Relaxed structures: Hf4O

One point defect at a time was put into Hf4O: O vacancy; O interstitial. The perfect cell has 40 atoms. Its lattice was held, and the atoms relaxed.

A neutral O vacancy in Hf4O (Pm-3m), 40-atom cell, relaxed in r2SCAN:
{"group": "Pm-3m", "cell": {"a": 8.988}, "sites": [["Hf", "6e", 0, 0, 0.2472], ["Hf", "6f", 0.2494, 0.5, 0.5], ["Hf", "8g", 0.2494, 0.2494, 0.2494], ["Hf", "12h", 0, 0.25, 0.5], ["O", "1b", 0.5, 0.5, 0.5], ["O", "3c", 0, 0.5, 0.5], ["O", "3d", 0, 0, 0.5]]}

A neutral O vacancy in Hf4O (Pm-3m), 40-atom cell, relaxed in PBEsol:
{"group": "Pm-3m", "cell": {"a": 8.901}, "sites": [["Hf", "6e", 0, 0, 0.2465], ["Hf", "6f", 0.2493, 0.5, 0.5], ["Hf", "8g", 0.2492, 0.2492, 0.2492], ["Hf", "12h", 0, 0.25, 0.5], ["O", "1b", 0.5, 0.5, 0.5], ["O", "3c", 0, 0.5, 0.5], ["O", "3d", 0, 0, 0.5]]}

A neutral O interstitial in Hf4O (Pm-3m), 40-atom cell, relaxed in r2SCAN:
{"group": "P4/mmm", "cell": {"a": 8.988, "c": 8.988}, "sites": [["Hf", "2g", 0, 0, 0.251], ["Hf", "2h", 0.5, 0.5, 0.2525], ["Hf", "4i", 0, 0.5, 0.249], ["Hf", "4l", 0, 0.2519, 0], ["Hf", "4m", 0, 0.25, 0.5], ["Hf", "4n", 0.2464, 0.5, 0], ["Hf", "4o", 0.2509, 0.5, 0.5], ["Hf", "8r", 0.2489, 0.2489, 0.251], ["O", "1c", 0.5, 0.5, 0], ["O", "4j", 0.2516, 0.2516, 0], ["O", "4k", 0.2499, 0.2499, 0.5]]}

A neutral O interstitial in Hf4O (Pm-3m), 40-atom cell, relaxed in PBEsol:
{"group": "P4/mmm", "cell": {"a": 8.901, "c": 8.901}, "sites": [["Hf", "2g", 0, 0, 0.2512], ["Hf", "2h", 0.5, 0.5, 0.2538], ["Hf", "4i", 0, 0.5, 0.2495], ["Hf", "4l", 0, 0.2517, 0], ["Hf", "4m", 0, 0.2501, 0.5], ["Hf", "4n", 0.2471, 0.5, 0], ["Hf", "4o", 0.2508, 0.5, 0.5], ["Hf", "8r", 0.2488, 0.2488, 0.2511], ["O", "1c", 0.5, 0.5, 0], ["O", "4j", 0.2511, 0.2511, 0], ["O", "4k", 0.25, 0.25, 0.5]]}
